Ti2RhCu (P4mm)

This crystal was built from Ti2RuCu (P4mm; itself made from TiCu by substitution) by replacing Ru by Rh.

How was it computed?
The DFT code relaxed the cell in PBEsol, with the DFT code's soft PAW datasets, plane waves to 420 eV, Gaussian smearing of 0.1 eV. A copy was also relaxed with the machine-learned potential PET-OMat-S.

Computing times, on virtual CPUs of a shared Intel Xeon (Granite Rapids) server
Method | k-points | One run
PBEsol | 13×13×7 | 60 s on 1 CPU
r2SCAN | 13×13×7 | 2.5 min on 1 CPU
PET-OMat-S | n/a | under 1 s on 1 CPU
One run is the wall time to compute the 4-atom cell from scratch, at fixed geometry with those k-points, plus any analysis of its bands, orbitals and charges, which differs between methods.

The plasma energy is the unscreened one, from the bands' slopes on the Fermi surface, which was sampled on a fine grid of its own, and not on the k-mesh. It is not the plasmon's energy, which is shifted by transitions between bands. Among metals that have been measured, Drude fits to optical data mostly come within 10% of such values for simple and noble metals. They are up to about 40% lower for transition metals and their compounds, and lower still for strongly correlated ones. The mean over directions is a root mean square. The product ρλ of resistivity and mean free path follows from the Fermi surface alone, which was sampled on a fine grid of its own, and not on the k-mesh. It assumes one mean free path λ for all electrons, and gives neither ρ nor λ by itself. The smaller it is, the less resistivity a thin film's or wire's surfaces add. As a guide to real films it is rough: among metals that have been measured, fits to resistivity against thickness match it for some, and are larger for most, at times tenfold. The mean over directions is a harmonic one.

What does the calculation predict?
Method | Formation energy (eV/atom) | Volume per atom (Å³) | Drude plasma energy (mean over directions), in eV | Resistivity times mean free path, ρλ (mean over directions), in 10⁻¹⁶ Ω m²
PBEsol | −0.366 | 14.18 | 3.61 | 11.7
PET-OMat-S | −0.367 | 14.71 | n/a | n/a

It has no band gap in PBEsol, and the states at the Fermi level are mainly Ti d and Rh d.

What is known of its stability?
At 0 K, PET-OMat-S finds no imaginary vibration in a supercell of 16 atoms.

Where are the atoms?
The crystal is tetragonal (P4mm). Its primitive cell in extended XYZ format, in Å:
4
Lattice="3.1116 0 0 0 3.1116 0 0 0 5.8571" pbc="T T T"
Ti 0 0 2.072
Ti 1.556 1.556 3.802
Cu 0 0 5.113
Rh 1.556 1.556 0.728